Relaxed structures: YTaO4

In YTaO4, one Y atom in 4 was replaced by Na, Nb or Sn. All runs used one cell of 24 atoms, in which the atoms and the lattice relaxed.

Na substituting for Y in YTaO4 (C2/c), 1 in 4, spin-polarized, relaxed in r2SCAN:
24
Lattice="-0.2315 -5.473 -3.8927 -0.2315 5.473 -3.8927 6.9988 0 0.052" pbc="T T T"
O 4.041 -0.355 -6.909
Ta 2.219 1.089 -6.793
O 0.398 -0.355 -6.676
O 5.459 3.185 -5.232
O 1.999 -2.274 -5.115
O 2.358 0.276 -5.047
Ta 0.576 -1.092 -4.881
Y 0.577 4.045 -4.892
Y 4.093 -1.428 -4.801
O 5.761 0.325 -4.722
O 2.672 3.199 -4.578
O 6.21 -2.288 -4.409
O 0.124 2.399 -3.262
O 3.844 -3.186 -3.25
O 0.648 -0.312 -3.085
Y 5.95 -4.035 -2.874
Ta 5.95 0.934 -2.874
Na 2.451 1.462 -2.9
O 4.254 -0.312 -2.715
O 1.058 -3.186 -2.55
O 4.778 2.399 -2.538
O 6.139 0.325 -1.026
Ta 4.326 -1.092 -0.919
O 2.544 0.276 -0.753

Na substituting for Y in YTaO4 (C2/c), 1 in 4, spin-polarized, relaxed in PBEsol:
24
Lattice="-0.2248 -5.446 -3.8731 -0.2248 5.446 -3.8731 6.9623 0 0.0419" pbc="T T T"
O 4.03 -0.343 -6.87
Ta 2.218 1.08 -6.762
O 0.405 -0.343 -6.654
O 5.449 3.161 -5.213
O 1.993 -2.288 -5.081
O 2.349 0.264 -5.019
Ta 0.588 -1.088 -4.862
Y 0.592 4.026 -4.869
Y 4.068 -1.42 -4.782
O 5.736 0.321 -4.711
O 2.667 3.158 -4.57
O 6.173 -2.285 -4.396
O 0.146 2.399 -3.256
O 3.835 -3.157 -3.234
O 0.652 -0.307 -3.065
Y 5.923 -4.015 -2.868
Ta 5.923 0.946 -2.868
Na 2.442 1.457 -2.889
O 4.233 -0.307 -2.713
O 1.05 -3.157 -2.544
O 4.738 2.399 -2.522
O 6.111 0.321 -1.025
Ta 4.296 -1.088 -0.916
O 2.536 0.264 -0.759

Na substituting for Y in YTaO4 (C2/c), 1 in 4, spin-polarized, relaxed in HSE06:
24
Lattice="-0.2364 -5.4632 -3.9114 -0.2364 5.4632 -3.9114 6.9934 0 0.0615" pbc="T T T"
O 4.028 -0.356 -6.935
Ta 2.209 1.07 -6.822
O 0.39 -0.356 -6.709
O 5.431 3.176 -5.251
O 1.999 -2.23 -5.145
O 2.346 0.264 -5.067
Ta 0.546 -1.061 -4.902
Y 0.552 4.024 -4.916
Y 4.102 -1.439 -4.817
O 5.769 0.316 -4.738
O 2.655 3.233 -4.587
O 6.216 -2.288 -4.42
O 3.831 -3.2 -3.275
O 0.087 2.399 -3.279
O 0.627 -0.311 -3.093
Y 5.942 -4.023 -2.88
Ta 5.942 0.913 -2.88
Na 2.445 1.465 -2.911
O 4.263 -0.311 -2.728
O 1.06 -3.2 -2.546
O 4.804 2.399 -2.542
O 6.115 0.316 -1.021
Ta 4.345 -1.061 -0.919
O 2.545 0.264 -0.754

Nb substituting for Y in YTaO4 (C2/c), 1 in 4, spin-polarized, relaxed in r2SCAN:
24
Lattice="-0.1886 -5.4151 -3.8155 -0.1886 5.4151 -3.8155 6.9382 0 -0.0222" pbc="T T T"
O 4.057 -0.334 -6.83
Ta 2.272 1.085 -6.685
O 0.487 -0.334 -6.54
O 2.005 -2.334 -5.157
O 5.5 3.123 -5.113
O 2.436 0.332 -4.882
Y 4.077 -1.42 -4.771
Ta 0.639 -1.111 -4.765
Y 0.655 3.995 -4.784
O 5.78 0.331 -4.639
O 6.17 -2.292 -4.464
O 2.727 3.081 -4.399
O 3.839 -3.121 -3.195
O 0.436 2.282 -3.186
O 0.822 -0.297 -3.01
Y 5.929 -3.993 -2.881
Ta 5.929 1.134 -2.881
Nb 2.46 1.458 -2.87
O 4.099 -0.297 -2.73
O 4.484 2.282 -2.554
O 1.082 -3.121 -2.545
O 6.079 0.331 -1.123
Ta 4.282 -1.111 -0.974
O 2.485 0.332 -0.858

Nb substituting for Y in YTaO4 (C2/c), 1 in 4, spin-polarized, relaxed in PBEsol:
24
Lattice="-0.1834 -5.3751 -3.8105 -0.1834 5.3751 -3.8105 6.8653 0 -0.028" pbc="T T T"
O 4.01 -0.32 -6.807
Ta 2.253 1.059 -6.679
O 0.497 -0.32 -6.551
O 1.98 -2.328 -5.209
O 5.446 3.072 -5.103
O 2.403 0.336 -4.852
Y 4.034 -1.416 -4.767
Ta 0.631 -1.084 -4.756
Y 0.657 3.959 -4.781
O 5.74 0.301 -4.65
O 6.109 -2.303 -4.472
O 2.71 3.047 -4.338
O 3.798 -3.074 -3.189
O 0.449 2.263 -3.206
O 0.832 -0.274 -2.987
Y 5.87 -3.96 -2.882
Ta 5.87 1.108 -2.882
Nb 2.437 1.47 -2.868
O 4.042 -0.274 -2.75
O 1.076 -3.074 -2.548
O 4.425 2.263 -2.53
O 5.999 0.301 -1.114
Ta 4.243 -1.084 -0.981
O 2.471 0.336 -0.885

Nb substituting for Y in YTaO4 (C2/c), 1 in 4, spin-polarized, relaxed in HSE06:
24
Lattice="-0.1932 -5.4133 -3.8171 -0.1932 5.4133 -3.8171 6.9166 0 -0.0129" pbc="T T T"
O 4.026 -0.334 -6.822
Ta 2.256 1.072 -6.685
O 0.485 -0.334 -6.547
O 1.99 -2.324 -5.151
O 5.474 3.133 -5.112
O 2.411 0.325 -4.878
Y 4.059 -1.426 -4.768
Ta 0.63 -1.098 -4.767
Y 0.645 3.988 -4.785
O 5.766 0.334 -4.642
O 6.147 -2.281 -4.453
O 2.714 3.09 -4.402
O 3.82 -3.131 -3.196
O 0.427 2.274 -3.183
O 0.789 -0.303 -3.004
Y 5.907 -3.982 -2.874
Ta 5.907 1.116 -2.874
Nb 2.449 1.478 -2.868
O 4.109 -0.303 -2.731
O 4.471 2.274 -2.553
O 1.078 -3.131 -2.539
O 6.048 0.334 -1.106
Ta 4.268 -1.098 -0.968
O 2.486 0.325 -0.858

Sn substituting for Y in YTaO4 (C2/c), 1 in 4, spin-polarized, relaxed in r2SCAN:
24
Lattice="-0.2187 -5.4929 -3.8462 -0.2187 5.4929 -3.8462 6.9574 0 0.0311" pbc="T T T"
O 4.017 -0.341 -6.826
Ta 2.226 1.089 -6.719
O 0.435 -0.341 -6.612
O 1.984 -2.285 -5.186
O 5.471 3.171 -5.083
O 2.363 0.349 -4.909
Y 4.071 -1.441 -4.769
Ta 0.565 -1.094 -4.817
Y 0.6 4.052 -4.823
O 5.769 0.341 -4.674
O 6.158 -2.322 -4.478
O 2.688 3.208 -4.406
O 3.822 -3.189 -3.201
O 0.379 2.268 -3.217
O 0.645 -0.396 -3.02
Y 5.924 -4.029 -2.857
Ta 5.924 1.048 -2.857
Sn 2.445 1.628 -2.873
O 4.245 -0.396 -2.726
O 1.068 -3.189 -2.545
O 4.511 2.268 -2.529
O 6.078 0.341 -1.041
Ta 4.325 -1.094 -0.929
O 2.527 0.349 -0.837

Sn substituting for Y in YTaO4 (C2/c), 1 in 4, spin-polarized, relaxed in PBEsol:
24
Lattice="-0.2107 -5.4625 -3.8357 -0.2107 5.4625 -3.8357 6.9203 0 0.0186" pbc="T T T"
O 4.001 -0.332 -6.809
Ta 2.226 1.081 -6.706
O 0.451 -0.332 -6.602
O 1.987 -2.281 -5.16
O 5.452 3.146 -5.092
O 2.362 0.341 -4.892
Y 4.062 -1.438 -4.769
Ta 0.576 -1.084 -4.803
Y 0.602 4.024 -4.807
O 5.749 0.331 -4.68
O 6.132 -2.316 -4.465
O 2.677 3.182 -4.415
O 3.813 -3.162 -3.206
O 0.378 2.274 -3.207
O 0.665 -0.374 -3.001
Y 5.897 -4.006 -2.861
Ta 5.897 1.039 -2.861
Sn 2.437 1.583 -2.87
O 4.21 -0.374 -2.739
O 1.061 -3.162 -2.534
O 4.496 2.274 -2.532
O 6.045 0.331 -1.041
Ta 4.298 -1.084 -0.937
O 2.512 0.341 -0.848
